Monoclinic K2Cu2SeS from first principles

K2Cu2SeS was derived from KCuSe (P63/mmc) by replacing 50% of the Se by S in an ordered pattern.

Method
Structure relaxed by HSE06 in our DFT code. Also run on that structure: v2-sregTM (VASP). Relaxed separately: r2SCAN (our DFT code) and the machine-learned potential PET-MAD-S 1.6.

Computing times, on virtual CPUs of a shared Intel Xeon server
Method | k-points | One run
HSE06 (our DFT code) | 4×4×4 | 92 s on 4 CPUs
r2SCAN (our DFT code) | 6×6×6 | 2.8 min on 2 CPUs
v2-sregTM (VASP) | 6×6×6 | not given
r2SCAN+D4 (our DFT code) | 6×6×6 | 2.7 min on 1 CPU
r2SCAN0 (VASP) | 3×3×3 | not given
PET-MAD-S 1.6 | n/a | under 1 s on 1 CPU
One run is the wall time to compute the 12-atom cell from scratch, at fixed geometry with those k-points, plus any analysis of its bands, orbitals and charges, which differs between methods. Semilocal runs correct the energies, forces and stresses of HSE06 (our DFT code) for a coarse k-mesh, and a single run's time leaves them out.

The formation energy's elemental references include the S8 molecule. v2-sregTM is a simplified and regularised form of Tao and Mo's meta-GGA. v2-sregTM typically makes a semiconductor's gap 0.9 eV too narrow. The HSE06 k-mesh is coarse, which can put its gap about 0.05 eV off.

Structure
The crystal is monoclinic (C2/m). Its primitive cell in extended XYZ format, in Å:
12
Lattice="-2.0493 3.5496 0 -6.1582 -3.5554 -0.0009 2.0555 3.5531 9.6137" pbc="T T T"
K 0 0 0
K -4.104 -0.003 0
K -2.071 3.537 4.824
K -4.081 0.01 4.789
Cu -6.247 -1.24 2.41
Cu -4.018 2.413 2.397
Cu 0.095 4.788 7.203
Cu -2.134 1.134 7.216
Se -0.001 2.366 7.207
Se -6.151 1.181 2.405
S -4.086 2.374 7.212
S -2.066 1.174 2.401

Properties
Property | Method and value
Band gap (eV) | HSE06 gives 1.46, r2SCAN gives 0.74, v2-sregTM gives 0.47
Formation energy (eV/atom) | HSE06 gives −0.837, r2SCAN gives −0.829, PET-MAD-S 1.6 gives −0.849
Volume per atom (Å³) | HSE06 gives 23.35, r2SCAN gives 22.79, PET-MAD-S 1.6 gives 22.94
Bulk modulus (GPa) | PET-MAD-S 1.6 gives 40
Harmonic-mean electron mass (m_e) | r2SCAN gives 0.156
Harmonic-mean hole mass (m_e) | r2SCAN gives 0.27

In HSE06 the gap is direct in this ordered cell. r2SCAN0 typically makes a semiconductor's gap 0.7 eV too wide. The hybrid r2SCAN0 in the program VASP disagrees on the band gap, giving 2.35 eV.

Stability
At 0 K, HSE06 finds no imaginary vibration at the zone centre.